Relaxed structures: PtPdSe2S2

One point defect at a time was put into PtPdSe2S2: Se-on-S antisite; Se-on-Pd antisite. The perfect cell has 24 atoms. Its lattice was held, and the atoms relaxed.

PtPdSe2S2 (P21/c), relaxed in rev-vdW-DF2 (VASP):
{"group": "P2_1/c", "cell": {"a": 5.726, "b": 7.911, "c": 5.586, "beta": 90.62}, "sites": [["Pd", "2a", 0, 0, 0], ["Pt", "2d", 0.5, 0, 0.5], ["S", "4e", 0.3856, 0.5741, 0.6106], ["Se", "4e", 0.1148, 0.1053, 0.6049]]}

A neutral Se-on-S antisite in PtPdSe2S2 (P21/c), 24-atom cell, relaxed in rev-vdW-DF2 (VASP):
24
Lattice="-5.6952 0 -5.5543 5.756 0 -5.6166 0.0304 -7.9112 -5.5855" pbc="T T T"
Se 0.733 -7.049 -13.351
S 3.624 -7.262 -11.83
Se -0.591 -3.129 -11.762
S -2.16 -7.28 -11.747
Pt 2.917 -3.965 -11.195
Se 0.708 -4.796 -10.592
S 3.561 -4.553 -9.024
S -2.164 -4.545 -8.991
Se -0.579 -0.806 -8.946
Pt -2.808 -7.862 -8.363
Pd 0.038 -3.958 -8.386
Pd 5.765 -3.968 -8.418
Pt -2.799 -0.027 -8.311
Se 0.721 -7.091 -7.805
S 2.245 -3.377 -7.787
S -3.484 -3.377 -7.748
Se -0.636 -3.123 -6.179
Pd 0.046 -7.867 -5.58
Pt 2.887 -3.951 -5.608
Pd -0.012 -0.012 -5.579
Se 0.676 -4.79 -5.016
Se 2.249 -0.752 -5.006
S -3.494 -0.559 -4.934
Se -0.655 -0.836 -3.362

A neutral Se-on-Pd antisite in PtPdSe2S2 (P21/c), 24-atom cell, relaxed in rev-vdW-DF2 (VASP):
24
Lattice="-5.6952 0 -5.5543 5.756 0 -5.6166 0.0304 -7.9112 -5.5855" pbc="T T T"
Se 0.713 -7.143 -13.393
S -2.134 -7.337 -11.775
S 3.571 -7.317 -11.812
Se -0.642 -2.927 -11.642
Se 0.661 -4.703 -10.646
S 3.41 -4.709 -9.044
S -2.179 -4.509 -8.955
Se -0.623 -0.893 -8.973
Pd 0.046 -3.956 -8.378
Se 0.714 -7.018 -7.784
S 2.27 -3.402 -7.801
S -3.319 -3.202 -7.712
Se -0.57 -3.208 -6.111
Pt -2.832 -3.956 -5.57
Pt 2.893 -3.956 -5.601
Pd 0.03 0 -5.585
Se 0.733 -4.984 -5.114
S 2.225 -0.574 -4.981
S -3.48 -0.594 -4.945
Se -0.622 -0.768 -3.363
Se 0.015 -3.956 -2.793
Pt -2.848 0 -2.777
Pt 2.878 0 -2.808
Pd 0 0 0
